Relaxed structures from a DFT study of interstitial C in InAs (F-43m)

They can include metastable forms and reference structures, such as a clean host or a free molecule. Learned potentials proposed many of the starting structures, and made any amorphous part.

A periodic cell (As27CIn27, charge +2), relaxed in DD-RSH-CAM:
55
Lattice="9.1235 0 -9.1235 0 9.1235 -9.1235 9.1235 9.1235 0" pbc="T T T"
As 13.711 13.752 -16.661
C 10.074 10.591 -16.648
As 16.633 16.707 -16.625
As 10.556 13.62 -13.77
As 10.541 7.598 -13.661
As 7.56 10.596 -13.706
As 13.69 10.725 -13.663
As 16.682 13.716 -13.671
As 13.581 16.721 -13.648
In 12.149 6.119 -12.198
In 15.186 9.119 -12.164
In 12.085 12.202 -12.171
In 15.148 15.233 -12.161
In 9.07 9.158 -12.116
As 10.55 4.636 -10.712
As 13.649 7.621 -10.651
As 4.62 10.669 -10.714
As 16.647 10.733 -10.675
As 13.6 13.731 -10.666
As 7.545 7.614 -10.641
As 10.622 10.656 -10.646
As 7.598 13.712 -10.644
As 10.56 16.799 -10.592
In 15.2 6.126 -9.15
In 9.081 6.135 -9.108
In 12.137 9.143 -9.128
In 17.952 9.117 -9.112
In 6.085 9.156 -9.098
In 9.114 12.184 -9.139
In 15.101 12.217 -9.141
In 12.098 15.236 -9.121
As 2.341 10.016 -8.375
As 7.592 4.533 -7.655
As 4.598 7.55 -7.607
As 10.618 7.626 -7.616
As 7.618 10.658 -7.612
As 13.648 10.658 -7.615
As 10.627 13.686 -7.609
In 9.02 2.935 -6.159
In 6.132 6.034 -6.071
In 12.074 6.099 -6.072
In 9.109 9.129 -6.084
In 6.123 12.163 -6.105
In 12.154 12.181 -6.093
In 9.107 15.163 -6.095
In 15.074 9.126 -6.041
In 3.251 8.889 -5.802
As 4.542 4.577 -4.573
As 7.589 7.62 -4.567
As 10.625 10.663 -4.589
In 6.141 3.094 -3.111
In 9.107 6.082 -3.07
In 9.104 12.162 -3.096
In 12.093 9.165 -3.028
In 3.35 3.46 -0.349

A periodic cell (As27CIn27, charge +1, net moment 1 μB), relaxed in DD-RSH-CAM:
55
Lattice="9.1235 0 -9.1235 0 9.1235 -9.1235 9.1235 9.1235 0" pbc="T T T"
As 10.461 10.943 -16.906
As 13.686 13.74 -16.735
As 16.737 16.705 -16.736
In 12.169 10.119 -15.202
In 15.314 12.345 -15.212
In 15.219 18.226 -15.208
As 10.896 7.297 -13.946
As 7.686 10.577 -13.721
As 10.631 13.734 -13.68
As 13.683 16.744 -13.672
As 16.778 13.788 -13.605
As 13.869 10.968 -13.502
In 9.316 9.018 -12.346
In 6.107 6.188 -12.106
In 6.16 11.962 -12.082
In 12.149 12.332 -12.054
In 12.148 18.229 -12.14
As 10.56 4.651 -10.694
As 13.679 7.578 -10.67
As 10.682 10.587 -10.722
As 7.587 7.773 -10.621
As 4.51 10.589 -10.554
As 16.709 10.634 -10.647
As 7.595 13.625 -10.644
As 13.737 13.776 -10.569
As 10.626 16.701 -10.624
In 12.163 3.209 -9.226
In 9.038 11.971 -9.202
In 9.069 6.181 -9.146
In 12.169 9.103 -9.137
In 15.191 12.136 -9.114
In 12.014 15.076 -9.112
In 9.116 18.225 -9.125
In 5.862 9.036 -8.898
As 7.534 4.638 -7.657
As 10.565 13.458 -7.66
As 10.63 7.621 -7.603
As 7.514 10.593 -7.553
As 13.692 10.6 -7.61
As 4.267 7.306 -7.308
In 9.108 15.075 -6.215
In 9.018 3.193 -6.069
In 12.162 6.126 -6.08
In 9.098 9.106 -6.066
In 12.157 12.087 -6.073
C 3.039 7.998 -6.039
In 6.069 5.941 -5.944
As 7.57 7.575 -4.557
As 4.619 4.332 -4.483
As 10.618 10.604 -4.538
In 6.064 9.098 -3.052
In 3.157 5.941 -3.034
In 9.088 6.077 -3.017
In 9.114 12.142 -3.039
In 6.101 6.083 -0.032

A periodic cell (As27CIn27), relaxed in DD-RSH-CAM:
55
Lattice="9.1235 0 -9.1235 0 9.1235 -9.1235 9.1235 9.1235 0" pbc="T T T"
In 15.175 15.164 -18.221
As 10.549 10.642 -16.737
As 13.621 13.695 -16.673
As 16.719 16.658 -16.696
In 12.172 9.188 -15.259
In 15.134 17.978 -15.051
In 14.646 12.958 -14.352
As 17.225 13.43 -14.001
As 10.429 13.628 -13.757
As 10.713 7.622 -13.709
As 7.506 10.551 -13.682
As 13.554 10.691 -13.601
As 13.514 16.253 -13.517
C 14.192 14.551 -12.707
In 7.117 5.982 -12.277
In 9.178 9.148 -12.197
In 15.161 9.147 -12.187
In 11.829 12.053 -12.156
In 6.038 12.126 -12.144
In 12.192 18.076 -12.077
As 13.412 13.828 -11.056
As 16.681 10.729 -10.727
As 10.707 4.539 -10.633
As 13.695 7.593 -10.635
As 4.547 10.579 -10.619
As 7.56 13.638 -10.621
As 10.446 16.753 -10.642
As 7.713 7.732 -10.546
As 10.522 10.591 -10.498
In 15.056 12.319 -9.354
In 12.155 15.325 -9.261
In 9.178 6.071 -9.116
In 12.201 9.125 -9.1
In 18.085 9.185 -9.118
In 3.048 12.108 -9.077
In 6.159 9.275 -8.981
In 8.983 12.118 -8.984
As 10.824 13.609 -7.769
As 7.494 4.583 -7.72
As 4.547 7.648 -7.664
As 10.554 7.709 -7.615
As 13.816 10.58 -7.618
As 7.363 10.918 -7.338
In 0.284 6.107 -6.289
In 8.91 2.991 -6.163
In 11.911 6.046 -6.197
In 8.985 9.256 -6.156
In 6.034 6.108 -6.127
In 12.243 12.082 -6.127
As 4.574 4.531 -4.594
As 7.54 7.646 -4.615
As 10.802 10.453 -4.619
In 0.249 2.873 -3.053
In 3.083 6.067 -3.06
In 8.993 6.07 -3.079

A periodic cell (As27CIn27, charge +1, net moment 1 μB), relaxed in DD-RSH-CAM:
55
Lattice="9.1235 0 -9.1235 0 9.1235 -9.1235 9.1235 9.1235 0" pbc="T T T"
C 9.906 10.543 -16.678
As 13.769 13.813 -16.637
As 16.616 16.678 -16.632
As 10.544 13.619 -13.794
As 10.562 7.598 -13.685
As 7.562 10.613 -13.736
As 13.692 10.701 -13.66
As 16.703 13.69 -13.645
As 13.572 16.735 -13.627
In 12.133 6.1 -12.201
In 9.068 9.157 -12.156
In 12.079 12.204 -12.2
In 15.147 15.223 -12.166
As 10.6 4.598 -10.673
As 7.554 7.614 -10.657
As 13.65 7.607 -10.667
As 4.621 10.687 -10.733
As 10.616 10.652 -10.665
As 7.596 13.702 -10.676
As 13.586 13.724 -10.674
As 16.663 10.683 -10.643
As 10.514 16.801 -10.581
In 9.103 12.181 -9.15
In 15.106 12.206 -9.166
In 9.093 6.124 -9.13
In 12.14 9.141 -9.144
In 6.064 9.161 -9.129
In 12.077 15.253 -9.142
In 18.011 9.129 -9.011
As 2.429 10.291 -8.187
As 7.572 4.548 -7.676
As 4.6 7.539 -7.632
As 10.618 7.625 -7.622
As 7.602 10.652 -7.621
As 13.651 10.65 -7.62
As 10.619 13.683 -7.618
In 9.019 2.942 -6.211
In 6.118 6.043 -6.095
In 12.084 6.109 -6.063
In 9.104 9.132 -6.087
In 6.118 12.163 -6.091
In 12.144 12.171 -6.098
In 9.092 15.159 -6.091
In 15.08 9.107 -6.043
In 3.244 8.911 -5.872
As 4.538 4.576 -4.59
As 7.591 7.601 -4.575
As 10.623 10.653 -4.575
In 6.128 3.075 -3.13
In 9.136 6.085 -3.068
In 2.953 0.036 -2.975
In 6.08 9.111 -3.04
In 9.111 12.14 -3.044
In 3.381 3.422 -0.233
In 6.1 6.128 -0.046

A periodic cell (As27CIn27, charge +4), relaxed in DD-RSH-CAM:
55
Lattice="9.1235 0 -9.1235 0 9.1235 -9.1235 9.1235 9.1235 0" pbc="T T T"
As 13.718 13.633 -16.797
As 10.74 10.635 -16.727
As 16.701 16.634 -16.7
In 15.155 12.18 -15.164
As 10.673 7.557 -13.699
As 13.694 10.579 -13.698
As 16.799 13.625 -13.733
As 7.675 10.674 -13.608
As 11.046 13.935 -13.376
As 13.4 16.285 -13.421
C 12.566 14.799 -12.576
In 9.179 9.036 -12.183
In 6.411 6.093 -12.136
In 12.087 11.807 -12.092
As 13.366 13.933 -11.067
As 10.679 4.522 -10.683
As 13.696 7.556 -10.674
As 4.616 10.613 -10.684
As 16.716 10.644 -10.744
As 7.64 13.661 -10.661
As 7.655 7.672 -10.56
As 10.535 10.53 -10.53
As 10.536 16.851 -10.53
In 9.204 6.064 -9.211
In 12.197 9.045 -9.173
In 2.944 6.193 -9.08
In 6.079 9.164 -9.077
In 9.081 12.165 -9.075
In 9.008 0.098 -9.017
In 6.312 2.887 -8.979
As 10.55 7.684 -7.673
As 13.632 10.658 -7.651
As 7.636 4.674 -7.608
As 4.591 7.585 -7.623
As 7.557 10.685 -7.558
As 10.675 13.653 -7.636
In 12.114 6.102 -6.422
In 6.322 0.233 -6.29
In 9.025 2.899 -6.281
In 3.057 3.079 -6.065
In 0.069 6.045 -6.089
In 3.066 9.052 -6.076
In 9.079 9.168 -6.077
In 6.054 6.104 -6.043
As 4.578 4.556 -4.57
As 7.63 7.59 -4.583
As 10.689 10.612 -4.615
In 0.078 3.016 -3.085
In 3.056 6.05 -3.059
In 6.07 9.053 -3.066
In 6.073 3.083 -3.04
In 2.949 0.054 -2.943
In 9.088 6.194 -2.935
In 3.081 3.015 -0.079
In 6.082 6.048 -0.062

A periodic cell (As27CIn27, charge -2), relaxed in DD-RSH-CAM:
55
Lattice="9.1235 0 -9.1235 0 9.1235 -9.1235 9.1235 9.1235 0" pbc="T T T"
In 9.498 9.519 -17.88
As 14.073 14.058 -16.998
As 16.937 16.959 -16.657
As 11.911 11.904 -16.408
C 10.519 10.544 -16.226
In 14.777 12.028 -15.458
In 18.105 15.109 -15.174
In 15.057 18.079 -15.167
In 11.858 9.145 -15.138
In 9.111 11.833 -15.117
As 13.415 16.449 -13.894
As 16.488 13.518 -13.835
As 10.499 7.511 -13.628
As 7.462 10.488 -13.627
As 13.612 10.531 -13.601
As 10.52 13.576 -13.599
In 18.155 12.191 -12.259
In 15.064 15.134 -12.293
In 8.993 9.009 -12.065
In 15.271 9.197 -12.095
In 12.099 12.087 -12.107
In 9.219 15.254 -12.077
As 10.611 4.635 -10.831
As 4.606 10.592 -10.816
As 13.728 7.641 -10.659
As 7.66 13.704 -10.661
As 7.434 7.446 -10.634
As 10.562 10.546 -10.591
As 13.639 13.635 -10.616
As 16.877 10.655 -10.527
As 10.651 16.884 -10.513
In 9.083 6.001 -9.151
In 6.114 3.045 -9.104
In 3.033 6.102 -9.11
In 5.981 9.081 -9.131
In 12.147 9.057 -9.089
In 9.069 12.126 -9.082
As 10.6 7.501 -7.614
As 7.507 10.586 -7.613
As 13.681 10.607 -7.601
As 10.602 13.683 -7.597
As 7.674 4.457 -7.51
As 4.451 7.654 -7.512
In 11.932 5.517 -6.431
In 6.118 6.108 -6.105
In 9.082 9.073 -6.098
In 12.139 12.14 -6.1
As 4.567 4.569 -4.612
As 10.607 10.615 -4.591
As 7.616 7.591 -4.493
In 12.166 9.015 -3.153
In 6.118 3.077 -3.085
In 3.085 6.152 -3.108
In 3.473 3.475 -0.469
In 6.473 6.439 -0.127

A periodic cell (As27CIn27, charge -1, net moment 1 μB), relaxed in DD-RSH-CAM:
55
Lattice="9.1235 0 -9.1235 0 9.1235 -9.1235 9.1235 9.1235 0" pbc="T T T"
In 9.371 9.393 -17.952
As 13.94 13.892 -16.898
As 16.841 16.875 -16.676
As 11.664 11.825 -16.394
C 10.344 10.443 -16.294
In 12.071 14.934 -15.358
In 11.833 9.121 -15.213
In 18.163 15.153 -15.191
In 15.08 18.136 -15.179
In 9 11.792 -15.143
As 13.6 10.592 -13.761
As 13.538 16.539 -13.764
As 10.491 13.588 -13.73
As 16.644 13.605 -13.708
As 10.523 7.538 -13.617
As 7.438 10.489 -13.569
In 15.226 9.217 -12.189
In 12.104 12.143 -12.231
In 15.133 15.152 -12.184
In 9.178 15.236 -12.138
In 9.017 9.026 -12.05
As 10.677 4.59 -10.753
As 4.687 10.533 -10.837
As 13.716 7.666 -10.685
As 10.604 10.606 -10.661
As 7.633 13.725 -10.65
As 7.527 7.453 -10.559
As 16.817 10.629 -10.568
As 13.62 13.624 -10.648
As 10.613 16.836 -10.553
In 6.092 3.041 -9.133
In 9.138 5.951 -9.088
In 6.032 9.076 -9.092
In 12.144 9.104 -9.134
In 9.106 12.147 -9.134
In 12.144 15.214 -9.145
As 10.633 7.543 -7.626
As 4.436 7.647 -7.554
As 7.584 10.607 -7.625
As 13.674 10.62 -7.615
As 10.611 13.687 -7.611
As 7.629 4.449 -7.519
In 5.981 12.14 -6.18
In 6.086 6.114 -6.117
In 9.111 9.078 -6.103
In 12.145 12.151 -6.11
As 4.548 4.581 -4.613
As 10.627 10.621 -4.594
As 7.599 7.604 -4.54
In 6.106 3.123 -3.08
In 3.075 6.139 -3.084
In 12.134 9.043 -3.11
In 9.111 12.151 -3.061
In 3.462 3.259 -0.422
In 6.303 6.336 -0.068

A periodic cell (As27CIn27, charge +3, net moment 1 μB), relaxed in DD-RSH-CAM:
55
Lattice="9.1235 0 -9.1235 0 9.1235 -9.1235 9.1235 9.1235 0" pbc="T T T"
As 13.719 13.652 -16.812
As 10.701 10.646 -16.719
As 16.7 16.679 -16.7
In 15.157 12.199 -15.172
As 10.667 7.566 -13.706
As 13.7 10.572 -13.72
As 16.816 13.639 -13.744
As 7.629 10.642 -13.644
As 11.062 13.954 -13.408
As 13.424 16.316 -13.435
C 12.581 14.807 -12.589
In 6.424 6.12 -12.154
In 9.16 9.067 -12.202
In 12.092 11.823 -12.127
As 13.412 13.923 -11.108
As 10.678 4.529 -10.677
As 13.698 7.562 -10.67
As 4.599 10.616 -10.677
As 16.709 10.646 -10.712
As 7.638 13.662 -10.679
As 7.675 7.678 -10.558
As 10.546 10.544 -10.556
As 10.546 16.832 -10.549
In 9.18 6.042 -9.188
In 12.206 9.079 -9.172
In 2.97 6.176 -9.121
In 6.078 9.162 -9.084
In 9.091 12.174 -9.091
In 9.025 0.084 -9.025
In 6.286 2.869 -8.925
As 10.546 7.695 -7.696
As 7.65 4.627 -7.577
As 4.594 7.574 -7.631
As 13.649 10.618 -7.598
As 7.56 10.694 -7.568
As 10.69 13.658 -7.65
In 12.126 6.135 -6.426
In 6.143 0.048 -6.103
In 9.093 2.959 -6.142
In 3.057 3.064 -6.074
In 0.065 6.065 -6.128
In 6.061 6.081 -6.059
In 3.051 9.059 -6.107
In 9.079 9.169 -6.082
As 4.575 4.549 -4.566
As 7.621 7.589 -4.591
As 10.675 10.621 -4.603
In 0.059 3.018 -3.064
In 3.055 6.06 -3.062
In 6.078 9.065 -3.059
In 2.95 0.043 -2.954
In 6.082 3.054 -3.049
In 9.1 6.187 -2.958
In 3.064 3.007 -0.057
In 6.117 6.068 -0.055
